Relaxed structures: TiSiC2

A uniaxial stress strained TiSiC2 along [0001]. Positive strain is tensile. Indices refer to the conventional cell of the ordered crystal (R3m). The atoms and the rest of the lattice relaxed, so that the only stress is the imposed one.

TiSiC2 (R3m), relaxed in SOGGA (VASP):
{"group": "R3m", "cell": {"a": 3.163, "c": 15.96}, "sites": [["C", "3a", 0, 0, 0.0054], ["C", "3a", 0, 0, 0.4937], ["Si", "3a", 0, 0, 0.3748], ["Ti", "3a", 0, 0, 0.8761]]}

TiSiC2 (R3m), -1% uniaxial strain along [0001], relaxed in r2SCAN (VASP):
{"group": "R3m", "cell": {"a": 3.19, "c": 15.87}, "sites": [["C", "3a", 0, 0, 0.5062], ["C", "3a", 0, 0, 0.9943], ["Si", "3a", 0, 0, 0.625], ["Ti", "3a", 0, 0, 0.1245]]}

TiSiC2 (R3m), -1% uniaxial strain along [0001], relaxed in PBEsol (Quantum ESPRESSO):
{"group": "R3m", "cell": {"a": 3.175, "c": 15.824}, "sites": [["C", "3a", 0, 0, 0.0055], ["C", "3a", 0, 0, 0.4941], ["Si", "3a", 0, 0, 0.3747], ["Ti", "3a", 0, 0, 0.8758]]}

TiSiC2 (R3m), -1% uniaxial strain along [0001], relaxed in SOGGA (VASP):
{"group": "R3m", "cell": {"a": 3.171, "c": 15.8}, "sites": [["C", "3a", 0, 0, 0.0055], ["C", "3a", 0, 0, 0.4941], ["Si", "3a", 0, 0, 0.3746], ["Ti", "3a", 0, 0, 0.8758]]}

TiSiC2 (R3m), -1% uniaxial strain along [0001], relaxed in WC (ABINIT):
{"group": "R3m", "cell": {"a": 3.177, "c": 15.845}, "sites": [["C", "3a", 0, 0, 0.5061], ["C", "3a", 0, 0, 0.9944], ["Si", "3a", 0, 0, 0.6253], ["Ti", "3a", 0, 0, 0.1242]]}

TiSiC2 (R3m), -1% uniaxial strain along [0001], relaxed in rSCAN (VASP):
{"group": "R3m", "cell": {"a": 3.186, "c": 15.842}, "sites": [["C", "3a", 0, 0, 0.0057], ["C", "3a", 0, 0, 0.4939], ["Si", "3a", 0, 0, 0.375], ["Ti", "3a", 0, 0, 0.8755]]}

TiSiC2 (R3m), -0.5% uniaxial strain along [0001], relaxed in r2SCAN (VASP):
{"group": "R3m", "cell": {"a": 3.187, "c": 15.95}, "sites": [["C", "3a", 0, 0, 0.5063], ["C", "3a", 0, 0, 0.9943], ["Si", "3a", 0, 0, 0.6249], ["Ti", "3a", 0, 0, 0.1244]]}

TiSiC2 (R3m), -0.5% uniaxial strain along [0001], relaxed in PBEsol (Quantum ESPRESSO):
{"group": "R3m", "cell": {"a": 3.172, "c": 15.904}, "sites": [["C", "3a", 0, 0, 0.5061], ["C", "3a", 0, 0, 0.9945], ["Si", "3a", 0, 0, 0.6252], ["Ti", "3a", 0, 0, 0.1241]]}

TiSiC2 (R3m), -0.5% uniaxial strain along [0001], relaxed in SOGGA (VASP):
{"group": "R3m", "cell": {"a": 3.167, "c": 15.879}, "sites": [["C", "3a", 0, 0, 0.0054], ["C", "3a", 0, 0, 0.4939], ["Si", "3a", 0, 0, 0.3747], ["Ti", "3a", 0, 0, 0.876]]}

TiSiC2 (R3m), -0.5% uniaxial strain along [0001], relaxed in WC (ABINIT):
{"group": "R3m", "cell": {"a": 3.173, "c": 15.925}, "sites": [["C", "3a", 0, 0, 0.0056], ["C", "3a", 0, 0, 0.4937], ["Si", "3a", 0, 0, 0.3748], ["Ti", "3a", 0, 0, 0.876]]}

TiSiC2 (R3m), -0.5% uniaxial strain along [0001], relaxed in rSCAN (VASP):
{"group": "R3m", "cell": {"a": 3.183, "c": 15.922}, "sites": [["C", "3a", 0, 0, 0.0057], ["C", "3a", 0, 0, 0.4937], ["Si", "3a", 0, 0, 0.375], ["Ti", "3a", 0, 0, 0.8756]]}

TiSiC2 (R3m), +0.5% uniaxial strain along [0001], relaxed in r2SCAN (VASP):
{"group": "R3m", "cell": {"a": 3.18, "c": 16.11}, "sites": [["C", "3a", 0, 0, 0.5067], ["C", "3a", 0, 0, 0.9943], ["Si", "3a", 0, 0, 0.6248], ["Ti", "3a", 0, 0, 0.1242]]}

TiSiC2 (R3m), +0.5% uniaxial strain along [0001], relaxed in PBEsol (Quantum ESPRESSO):
{"group": "R3m", "cell": {"a": 3.165, "c": 16.063}, "sites": [["C", "3a", 0, 0, 0.5065], ["C", "3a", 0, 0, 0.9946], ["Si", "3a", 0, 0, 0.6251], ["Ti", "3a", 0, 0, 0.1238]]}

TiSiC2 (R3m), +0.5% uniaxial strain along [0001], relaxed in SOGGA (VASP):
{"group": "R3m", "cell": {"a": 3.16, "c": 16.039}, "sites": [["C", "3a", 0, 0, 0.5065], ["C", "3a", 0, 0, 0.9947], ["Si", "3a", 0, 0, 0.6251], ["Ti", "3a", 0, 0, 0.1237]]}

TiSiC2 (R3m), +0.5% uniaxial strain along [0001], relaxed in WC (ABINIT):
{"group": "R3m", "cell": {"a": 3.166, "c": 16.085}, "sites": [["C", "3a", 0, 0, 0.0055], ["C", "3a", 0, 0, 0.4933], ["Si", "3a", 0, 0, 0.3749], ["Ti", "3a", 0, 0, 0.8762]]}

TiSiC2 (R3m), +0.5% uniaxial strain along [0001], relaxed in rSCAN (VASP):
{"group": "R3m", "cell": {"a": 3.176, "c": 16.082}, "sites": [["C", "3a", 0, 0, 0.5067], ["C", "3a", 0, 0, 0.9943], ["Si", "3a", 0, 0, 0.6248], ["Ti", "3a", 0, 0, 0.1242]]}

TiSiC2 (R3m), +1% uniaxial strain along [0001], relaxed in r2SCAN (VASP):
{"group": "R3m", "cell": {"a": 3.177, "c": 16.19}, "sites": [["C", "3a", 0, 0, 0.5068], ["C", "3a", 0, 0, 0.9943], ["Si", "3a", 0, 0, 0.6248], ["Ti", "3a", 0, 0, 0.1241]]}

TiSiC2 (R3m), +1% uniaxial strain along [0001], relaxed in PBEsol (Quantum ESPRESSO):
{"group": "R3m", "cell": {"a": 3.161, "c": 16.143}, "sites": [["C", "3a", 0, 0, 0.0054], ["C", "3a", 0, 0, 0.4934], ["Si", "3a", 0, 0, 0.375], ["Ti", "3a", 0, 0, 0.8763]]}

TiSiC2 (R3m), +1% uniaxial strain along [0001], relaxed in SOGGA (VASP):
{"group": "R3m", "cell": {"a": 3.156, "c": 16.119}, "sites": [["C", "3a", 0, 0, 0.0053], ["C", "3a", 0, 0, 0.4933], ["Si", "3a", 0, 0, 0.375], ["Ti", "3a", 0, 0, 0.8764]]}

TiSiC2 (R3m), +1% uniaxial strain along [0001], relaxed in WC (ABINIT):
{"group": "R3m", "cell": {"a": 3.163, "c": 16.165}, "sites": [["C", "3a", 0, 0, 0.5068], ["C", "3a", 0, 0, 0.9945], ["Si", "3a", 0, 0, 0.625], ["Ti", "3a", 0, 0, 0.1237]]}

TiSiC2 (R3m), +1% uniaxial strain along [0001], relaxed in rSCAN (VASP):
{"group": "R3m", "cell": {"a": 3.172, "c": 16.162}, "sites": [["C", "3a", 0, 0, 0.5068], ["C", "3a", 0, 0, 0.9943], ["Si", "3a", 0, 0, 0.6248], ["Ti", "3a", 0, 0, 0.1241]]}

TiSiC2 (R3m), +1% uniaxial strain along [0001], other dimensions held, relaxed in r2SCAN (VASP):
{"group": "R3m", "cell": {"a": 3.184, "c": 16.19}, "sites": [["C", "3a", 0, 0, 0.0056], ["C", "3a", 0, 0, 0.4933], ["Si", "3a", 0, 0, 0.3752], ["Ti", "3a", 0, 0, 0.8759]]}

TiSiC2 (R3m), +1% uniaxial strain along [0001], other dimensions held, relaxed in PBEsol (Quantum ESPRESSO):
{"group": "R3m", "cell": {"a": 3.168, "c": 16.143}, "sites": [["C", "3a", 0, 0, 0.0054], ["C", "3a", 0, 0, 0.4934], ["Si", "3a", 0, 0, 0.375], ["Ti", "3a", 0, 0, 0.8762]]}

TiSiC2 (R3m), +1% uniaxial strain along [0001], other dimensions held, relaxed in SOGGA (VASP):
{"group": "R3m", "cell": {"a": 3.163, "c": 16.119}, "sites": [["C", "3a", 0, 0, 0.0053], ["C", "3a", 0, 0, 0.4934], ["Si", "3a", 0, 0, 0.3749], ["Ti", "3a", 0, 0, 0.8763]]}

TiSiC2 (R3m), +1% uniaxial strain along [0001], other dimensions held, relaxed in WC (ABINIT):
{"group": "R3m", "cell": {"a": 3.169, "c": 16.165}, "sites": [["C", "3a", 0, 0, 0.0055], ["C", "3a", 0, 0, 0.4933], ["Si", "3a", 0, 0, 0.375], ["Ti", "3a", 0, 0, 0.8762]]}

TiSiC2 (R3m), +1% uniaxial strain along [0001], other dimensions held, relaxed in rSCAN (VASP):
{"group": "R3m", "cell": {"a": 3.179, "c": 16.162}, "sites": [["C", "3a", 0, 0, 0.5067], ["C", "3a", 0, 0, 0.9943], ["Si", "3a", 0, 0, 0.6248], ["Ti", "3a", 0, 0, 0.1242]]}
